Relaxed structures: MgMoIr2

In MgMoIr2, one Ir atom in 16 was replaced by Ru, Pd or Pt. All runs used one cell of 32 atoms, in which the atoms and the lattice relaxed.

Ru substituting for Ir in MgMoIr2 (P4/mmm), 1 in 16, relaxed in r2SCAN:
{"group": "I4mm", "cell": {"a": 8.105, "c": 14.502}, "sites": [["Ir", "2a", 0, 0, 0.1271], ["Ir", "2a", 0, 0, 0.3722], ["Ir", "2a", 0, 0, 0.6282], ["Ir", "4b", 0, 0.5, 0.1285], ["Ir", "4b", 0, 0.5, 0.3718], ["Ir", "8c", 0.2491, 0.2491, 0.372], ["Ir", "8c", 0.2496, 0.2496, 0.6282], ["Mg", "8d", 0, 0.25, 0.5004], ["Mg", "8d", 0, 0.2503, 0.9996], ["Mo", "8d", 0, 0.2489, 0.249], ["Mo", "8d", 0, 0.2491, 0.7516], ["Ru", "2a", 0, 0, 0.869]]}

Ru substituting for Ir in MgMoIr2 (P4/mmm), 1 in 16, relaxed in PBEsol:
{"group": "I4mm", "cell": {"a": 8.044, "c": 14.596}, "sites": [["Ir", "2a", 0, 0, 0.1283], ["Ir", "2a", 0, 0, 0.3711], ["Ir", "2a", 0, 0, 0.6291], ["Ir", "4b", 0, 0.5, 0.1295], ["Ir", "4b", 0, 0.5, 0.3708], ["Ir", "8c", 0.2492, 0.2492, 0.371], ["Ir", "8c", 0.2495, 0.2495, 0.6291], ["Mg", "8d", 0, 0.25, 0.5003], ["Mg", "8d", 0, 0.2502, 0.9997], ["Mo", "8d", 0, 0.2489, 0.7515], ["Mo", "8d", 0, 0.2494, 0.249], ["Ru", "2a", 0, 0, 0.8685]]}

Ru substituting for Ir in MgMoIr2 (P4/mmm), 1 in 16, relaxed in HSE06:
{"group": "I4mm", "cell": {"a": 8.066, "c": 14.446}, "sites": [["Ir", "2a", 0, 0, 0.1273], ["Ir", "2a", 0, 0, 0.3721], ["Ir", "2a", 0, 0, 0.6282], ["Ir", "4b", 0, 0.5, 0.1288], ["Ir", "4b", 0, 0.5, 0.3716], ["Ir", "8c", 0.249, 0.249, 0.3718], ["Ir", "8c", 0.2496, 0.2496, 0.6283], ["Mg", "8d", 0, 0.2501, 0.5004], ["Mg", "8d", 0, 0.2502, 0.9995], ["Mo", "8d", 0, 0.2488, 0.7517], ["Mo", "8d", 0, 0.2489, 0.249], ["Ru", "2a", 0, 0, 0.8688]]}

Pd substituting for Ir in MgMoIr2 (P4/mmm), 1 in 16, relaxed in r2SCAN:
{"group": "I4mm", "cell": {"a": 8.082, "c": 14.615}, "sites": [["Ir", "2a", 0, 0, 0.1283], ["Ir", "2a", 0, 0, 0.3724], ["Ir", "2a", 0, 0, 0.6304], ["Ir", "4b", 0, 0.5, 0.1279], ["Ir", "4b", 0, 0.5, 0.3718], ["Ir", "8c", 0.2491, 0.2491, 0.8712], ["Ir", "8c", 0.2492, 0.2492, 0.128], ["Mg", "8d", 0, 0.2495, 0.4999], ["Mg", "8d", 0, 0.2511, 0.0005], ["Mo", "8d", 0, 0.2492, 0.2511], ["Mo", "8d", 0, 0.254, 0.7474], ["Pd", "2a", 0, 0, 0.8775]]}

Pd substituting for Ir in MgMoIr2 (P4/mmm), 1 in 16, relaxed in PBEsol:
{"group": "I4mm", "cell": {"a": 8.018, "c": 14.712}, "sites": [["Ir", "2a", 0, 0, 0.1292], ["Ir", "2a", 0, 0, 0.3713], ["Ir", "2a", 0, 0, 0.6309], ["Ir", "4b", 0, 0.5, 0.1289], ["Ir", "4b", 0, 0.5, 0.3708], ["Ir", "8c", 0.2492, 0.2492, 0.8703], ["Ir", "8c", 0.2493, 0.2493, 0.129], ["Mg", "8d", 0, 0.2495, 0.4999], ["Mg", "8d", 0, 0.2511, 0.0004], ["Mo", "8d", 0, 0.2494, 0.2509], ["Mo", "8d", 0, 0.2535, 0.7477], ["Pd", "2a", 0, 0, 0.8762]]}

Pd substituting for Ir in MgMoIr2 (P4/mmm), 1 in 16, relaxed in HSE06:
{"group": "I4mm", "cell": {"a": 8.042, "c": 14.568}, "sites": [["Ir", "2a", 0, 0, 0.1285], ["Ir", "2a", 0, 0, 0.3726], ["Ir", "2a", 0, 0, 0.6308], ["Ir", "4b", 0, 0.5, 0.128], ["Ir", "4b", 0, 0.5, 0.3715], ["Ir", "8c", 0.2491, 0.2491, 0.8709], ["Ir", "8c", 0.2491, 0.2491, 0.1281], ["Mg", "8d", 0, 0.2495, 0.4999], ["Mg", "8d", 0, 0.2512, 0.0005], ["Mo", "8d", 0, 0.2488, 0.2515], ["Mo", "8d", 0, 0.2544, 0.7469], ["Pd", "2a", 0, 0, 0.8778]]}

Pt substituting for Ir in MgMoIr2 (P4/mmm), 1 in 16, relaxed in r2SCAN:
{"group": "I4mm", "cell": {"a": 8.08, "c": 14.623}, "sites": [["Ir", "2a", 0, 0, 0.1287], ["Ir", "2a", 0, 0, 0.3722], ["Ir", "2a", 0, 0, 0.6294], ["Ir", "4b", 0, 0.5, 0.128], ["Ir", "4b", 0, 0.5, 0.3717], ["Ir", "8c", 0.2493, 0.2493, 0.8714], ["Ir", "8c", 0.2493, 0.2493, 0.1281], ["Mg", "8d", 0, 0.2497, 0.4999], ["Mg", "8d", 0, 0.2508, 0.0005], ["Mo", "8d", 0, 0.2495, 0.2512], ["Mo", "8d", 0, 0.2531, 0.7475], ["Pt", "2a", 0, 0, 0.8759]]}

Pt substituting for Ir in MgMoIr2 (P4/mmm), 1 in 16, relaxed in PBEsol:
{"group": "I4mm", "cell": {"a": 8.017, "c": 14.722}, "sites": [["Ir", "2a", 0, 0, 0.1295], ["Ir", "2a", 0, 0, 0.3712], ["Ir", "2a", 0, 0, 0.6302], ["Ir", "4b", 0, 0.5, 0.129], ["Ir", "4b", 0, 0.5, 0.3707], ["Ir", "8c", 0.2493, 0.2493, 0.1291], ["Ir", "8c", 0.2494, 0.2494, 0.8705], ["Mg", "8d", 0, 0.2497, 0.4999], ["Mg", "8d", 0, 0.2508, 0.0005], ["Mo", "8d", 0, 0.2496, 0.251], ["Mo", "8d", 0, 0.2528, 0.7479], ["Pt", "2a", 0, 0, 0.8746]]}

Pt substituting for Ir in MgMoIr2 (P4/mmm), 1 in 16, relaxed in HSE06:
{"group": "I4mm", "cell": {"a": 8.043, "c": 14.567}, "sites": [["Ir", "2a", 0, 0, 0.1287], ["Ir", "2a", 0, 0, 0.3723], ["Ir", "2a", 0, 0, 0.6297], ["Ir", "4b", 0, 0.5, 0.1281], ["Ir", "4b", 0, 0.5, 0.3715], ["Ir", "8c", 0.2491, 0.2491, 0.8712], ["Ir", "8c", 0.2492, 0.2492, 0.1283], ["Mg", "8d", 0, 0.2497, 0.4999], ["Mg", "8d", 0, 0.2509, 0.0006], ["Mo", "8d", 0, 0.249, 0.2515], ["Mo", "8d", 0, 0.2534, 0.7471], ["Pt", "2a", 0, 0, 0.8758]]}
